Magnetic moments of NiZnSn2O6 (R3)

The starting structure is that of MgZnTi2O6 (R3), with Mg replaced by Ni, and Ti replaced by Sn.

VASP relaxed the atoms and the lattice in PBE+U, with PBE PAW potentials (O, Ni_pv, Zn, Sn_d), a 520 eV cutoff, Gaussian smearing of 0.05 eV, U = 6.2 eV on Ni d and 5×5×5 k-points along the computed cell's own vectors. r2SCAN was run once at that geometry, with no U, from the same starting spins. The spins are collinear and spin–orbit coupling is left out, so no moment has an orbital part. An atom's moment is the part within a sphere round it, so the atoms' moments needn't add up to the cell's. In a test, such moments on V to Ni lay typically 0.2 to 0.4 μB from measured ordered moments. In a test, a search of spin orders like the one below ended with antiparallel spins for three in four known antiferromagnets, and with parallel ones for seven in eight ferromagnets.

Computing times, on virtual CPUs of a shared server
Method | k-points | Work | Runs | Total CPU time
PBE+U (VASP) | 5×5×5 | 1 cell of 20 atoms, relaxed | 7 | 3.5 h
r2SCAN (VASP) | 5×5×5 | 1 cell of 20 atoms, fixed geometry | 1 | 68 min
A total includes any relaxation, mostly from another method's geometry, and further runs for band edges, spin states, other properties or references, whose cells and meshes can differ.

The PBE+U formation energy is against the pure elements, each relaxed by the same method but with no U on Ni. It includes the fitted corrections of Wang et al. (2021) that the Materials Project uses: −0.687 eV for each O and −2.541 eV for each Ni. In a test on known compounds, such values lay typically 0.05 eV per atom from measured enthalpies, and over 0.18 in one case of ten. It doesn't show whether the crystal is stable against other compounds.

The crystal is trigonal (R3). Its 20-atom cell in JSON:
{"lattice_angstrom": [[2.6737, -4.631, 0.0], [-2.6737, -4.631, 0.0], [-2.6737, 1.5437, -9.4719]], "species": ["O", "O", "O", "O", "O", "O", "O", "O", "O", "O", "O", "O", "Ni", "Ni", "Zn", "Zn", "Sn", "Sn", "Sn", "Sn"], "fractional": [[0.2413, 0.1779, 0.376], [0.5539, 0.5809, 0.376], [0.9568, 0.8653, 0.376], [0.7533, 0.3196, 0.1295], [0.4492, 0.927, 0.1295], [0.0565, 0.6238, 0.1295], [0.2413, 0.6779, 0.876], [0.5539, 0.0809, 0.876], [0.9568, 0.3653, 0.876], [0.7533, 0.8196, 0.6295], [0.4492, 0.427, 0.6295], [0.0565, 0.1238, 0.6295], [0.355, 0.3225, 0.0325], [0.355, 0.8225, 0.5325], [0.6358, 0.1821, 0.4537], [0.6358, 0.6821, 0.9537], [0.1471, 0.4264, 0.7207], [0.8511, 0.0745, 0.7766], [0.1471, 0.9264, 0.2207], [0.8511, 0.5745, 0.2766]]}

Spin moments in μB, in the same order of atoms:
PBE+U: −0.02 −0.02 −0.02 0.02 0.02 0.02 0.02 0.02 0.02 −0.02 −0.02 −0.02 1.80 −1.80 0.00 0.00 0.00 0.00 0.00 0.00
r2SCAN: −0.04 −0.04 −0.04 0.04 0.04 0.04 0.04 0.04 0.04 −0.04 −0.04 −0.04 1.69 −1.69 0.00 0.00 0.00 0.00 0.00 0.00

Net spin moment of the 20-atom cell: PBE+U gives 0.00 μB, r2SCAN gives 0.00 μB
Formation energy: PBE+U gives −1.824 eV/atom
Volume: PBE+U gives 11.73 Å³ per atom

In PBE+U the state given has antiparallel spins that cancel, and a gap at the computed k-points. Its spins started with sizes of 3 μB on Ni. The cell was doubled to hold this order. The crystal was first relaxed from a start with parallel spins, and two other patterns of signs were then tried at that geometry. The lower lay 1 meV per atom of Ni below the first state, so it was relaxed in its turn and is the one given. The first had parallel spins, with a net moment of 4.00 μB for this cell. So small a difference leaves the true order open. The relaxation kept the symmetry of the atoms and their starting spins. Any distortions of under 0.02 Å were then averaged out.